Relaxed structures: LaCuO3

In LaCuO3, a fraction x of the La atoms was replaced by Y. Every composition used one cell of 10 atoms with 2 of these sites, and the atoms and the lattice relaxed.

LaCuO3 (R-3c), relaxed in WC (GPAW):
{"group": "R-3c", "cell": {"a": 5.503, "c": 13.059}, "sites": [["Cu", "6b", 0, 0, 0], ["La", "6a", 0, 0, 0.25], ["O", "18e", 0, 0.4441, 0.25]]}

LaYCu2O6 (R32), unstable to distortion according to a learned potential, relaxed in PBEsol (our DFT code):
{"group": "R32", "cell": {"a": 5.444, "c": 12.771}, "sites": [["Cu", "6c", 0, 0, 0.2507], ["La", "3b", 0, 0, 0.5], ["O", "9d", 0, 0.4135, 0], ["O", "9e", 0, 0.5597, 0.5], ["Y", "3a", 0, 0, 0]]}

LaYCu2O6 (R32), unstable to distortion according to a learned potential, relaxed in WC (GPAW):
{"group": "R32", "cell": {"a": 5.47, "c": 12.781}, "sites": [["Cu", "6c", 0, 0, 0.2508], ["La", "3b", 0, 0, 0.5], ["O", "9d", 0, 0.4101, 0], ["O", "9e", 0, 0.562, 0.5], ["Y", "3a", 0, 0, 0]]}

LaYCu2O6 (R32), unstable to distortion according to a learned potential, relaxed in r2SCAN+D3(BJ) (our DFT code):
{"group": "R32", "cell": {"a": 5.437, "c": 12.849}, "sites": [["Cu", "6c", 0, 0, 0.2505], ["La", "3b", 0, 0, 0.5], ["O", "9d", 0, 0.4164, 0], ["O", "9e", 0, 0.5565, 0.5], ["Y", "3a", 0, 0, 0]]}

LaYCu2O6 (R32), unstable to distortion according to a learned potential, relaxed in HSE06 (our DFT code):
{"group": "R32", "cell": {"a": 5.449, "c": 12.889}, "sites": [["Cu", "6c", 0, 0, 0.2505], ["La", "3b", 0, 0, 0.5], ["O", "9d", 0, 0.4138, 0], ["O", "9e", 0, 0.5585, 0.5], ["Y", "3a", 0, 0, 0]]}

LaYCu2O6 (R32), unstable to distortion according to a learned potential, relaxed in HSEsol (our DFT code):
{"group": "R32", "cell": {"a": 5.396, "c": 12.755}, "sites": [["Cu", "6c", 0, 0, 0.2505], ["La", "3b", 0, 0, 0.5], ["O", "9d", 0, 0.4168, 0], ["O", "9e", 0, 0.5552, 0.5], ["Y", "3a", 0, 0, 0]]}

LaYCu2O6 (R32), unstable to distortion according to a learned potential, relaxed in LDA (CP2K):
{"group": "R32", "cell": {"a": 5.42, "c": 12.67}, "sites": [["Cu", "6c", 0, 0, 0.2507], ["La", "3b", 0, 0, 0.5], ["O", "9d", 0, 0.4124, 0], ["O", "9e", 0, 0.5587, 0.5], ["Y", "3a", 0, 0, 0]]}

YCuO3 (R-3c), unstable to distortion according to a learned potential, relaxed in HSEsol (our DFT code):
{"group": "R-3c", "cell": {"a": 5.363, "c": 12.387}, "sites": [["Cu", "6b", 0, 0, 0], ["O", "18e", 0, 0.4154, 0.25], ["Y", "6a", 0, 0, 0.25]]}

YCuO3 (R-3c), unstable to distortion according to a learned potential, relaxed in LDA (CP2K):
{"group": "R-3c", "cell": {"a": 5.388, "c": 12.246}, "sites": [["Cu", "6b", 0, 0, 0], ["O", "18e", 0, 0.4108, 0.25], ["Y", "6a", 0, 0, 0.25]]}
